Relaxed structures: AuCuIn2Sn6

In AuCuIn2Sn6, every Cu atom was replaced by Co or Ag. Each began in the structure of AuCuIn2Sn6, and the atoms and the lattice relaxed within its symmetry.

AuCuIn2Sn6 (C2), relaxed in PBE (CP2K):
{"group": "C2", "cell": {"a": 6.667, "b": 12.054, "c": 6.424, "beta": 91.18}, "sites": [["Au", "2b", 0, 0.4916, 0.5], ["Cu", "2a", 0, 0.9913, 0], ["In", "4c", 0.1662, 0.1221, 0.6793], ["Sn", "4c", 0.1654, 0.8627, 0.323], ["Sn", "4c", 0.1791, 0.6188, 0.8362], ["Sn", "4c", 0.18, 0.3648, 0.1628]]}

AuCoIn2Sn6 (C2), relaxed in PBE (CP2K):
{"group": "C2", "cell": {"a": 6.526, "b": 11.846, "c": 6.425, "beta": 90.13}, "sites": [["Au", "2b", 0, 0.4882, 0.5], ["Co", "2a", 0, 0.9893, 0], ["In", "4c", 0.1666, 0.1232, 0.6889], ["Sn", "4c", 0.1538, 0.8622, 0.3184], ["Sn", "4c", 0.184, 0.3701, 0.1543], ["Sn", "4c", 0.1954, 0.6154, 0.8292]]}

AuAgIn2Sn6 (C2), relaxed in PBE (CP2K):
{"group": "C2", "cell": {"a": 6.805, "b": 12.188, "c": 6.445, "beta": 91.18}, "sites": [["Ag", "2a", 0, 0.9943, 0], ["Au", "2b", 0, 0.4908, 0.5], ["In", "4c", 0.1725, 0.1228, 0.6683], ["Sn", "4c", 0.1657, 0.6231, 0.833], ["Sn", "4c", 0.172, 0.8603, 0.3337], ["Sn", "4c", 0.1724, 0.3611, 0.1647]]}

AuAgIn2Sn6 (C2), held on the lattice of AuCuIn2Sn6, relaxed in PBEsol (GPAW):
{"group": "C2", "cell": {"a": 6.487, "b": 11.692, "c": 6.287, "beta": 91.71}, "sites": [["Ag", "2a", 0, 0.9924, 0], ["Au", "2b", 0, 0.4915, 0.5], ["In", "4c", 0.167, 0.1238, 0.6688], ["Sn", "4c", 0.1652, 0.6245, 0.8346], ["Sn", "4c", 0.1664, 0.8581, 0.3341], ["Sn", "4c", 0.1697, 0.3615, 0.1664]]}

AuAgIn2Sn6 (C2), held on the lattice of AuCuIn2Sn6, relaxed in PBE (CP2K):
{"group": "C2", "cell": {"a": 6.667, "b": 12.055, "c": 6.424, "beta": 91.19}, "sites": [["Ag", "2a", 0, 0.9935, 0], ["Au", "2b", 0, 0.4916, 0.5], ["In", "4c", 0.1699, 0.1233, 0.6689], ["Sn", "4c", 0.1656, 0.624, 0.8331], ["Sn", "4c", 0.1697, 0.8592, 0.3331], ["Sn", "4c", 0.1706, 0.3608, 0.1663]]}
